Tetragonal AuGa5Te8 from first principles

AuGa5Te8 was built from CuGa5Te8 (P-42m) by replacing Cu by Au.

Structure relaxed by r2SCAN in our DFT code. Also run on that structure: the hybrid HSE06 (VASP).

Computing times, on virtual CPUs of a shared AMD EPYC server
Method | k-points | One run
r2SCAN (our DFT code) | 5×5×2 | 1.7 min on 1 CPU
TM (VASP) | 5×5×2 | not given
r2SCAN+rVV10 (our DFT code) | 5×5×2 | 50 s on 2 CPUs
ωB97X (VASP) | 3×3×1 | not given
HSE06 (VASP) | 3×3×1 | not given
One run is the wall time to compute the 14-atom cell from scratch, at fixed geometry with those k-points, plus any analysis of its bands, orbitals and charges, which differs between methods.

Spin-orbit coupling is left out of the properties listed below, though the crystal holds Te. For the thermal conductivity, force constants were fitted to randomly displaced supercells, with k-meshes of their own, for the phonons' Boltzmann equation with three-phonon, four-phonon and isotope scattering. The crystal is perfect, ordered and at its 0 K volume, and conduction and scattering by electrons are left out. With r2SCAN or PBEsol, half of about 90 measured crystals came within a fifth and nine in ten within a factor of 2, not counting the softest and most anharmonic, for which no value is given. Heat that tunnels between modes is added, by Wigner's formula. A learned potential lacks long-range dipole forces, and is typically 10 to 25% from DFT.

The crystal is tetragonal (P-42m). Its primitive cell in extended XYZ format, in Å:
14
Lattice="5.9574 0 0 0 5.9574 0 0 0 12.2841" pbc="T T T"
Au 0 0 0
Ga 2.979 2.979 6.142
Ga 0 2.979 3.07
Ga 2.979 0 9.214
Ga 0 2.979 9.214
Ga 2.979 0 3.07
Te 1.384 1.384 4.744
Te 1.384 4.573 7.54
Te 4.573 4.573 4.744
Te 4.573 1.384 7.54
Te 1.6 1.6 10.764
Te 1.6 4.358 1.521
Te 4.358 4.358 10.764
Te 4.358 1.6 1.521

Property | Method and value
Band gap (eV) | r2SCAN gives 0.51, HSE06 gives 0.89
Formation energy (eV/atom) | r2SCAN gives −0.364
Volume per atom (Å³) | r2SCAN gives 31.14
Mean lattice thermal conductivity at 300 K (W/(m K)) | r2SCAN gives 1.47

In r2SCAN the valence edge is mainly Te p; the conduction edge is mainly Ga s and Te p. ωB97X typically makes a semiconductor's gap 4.2 eV too wide. The hybrid ωB97X in the program VASP disagrees on the band gap, giving 4.97 eV. Local-orbital LDA in the program GPAW disagrees on the band gap, giving 0.04 eV.

At 0 K, r2SCAN finds no imaginary vibration at the zone centre.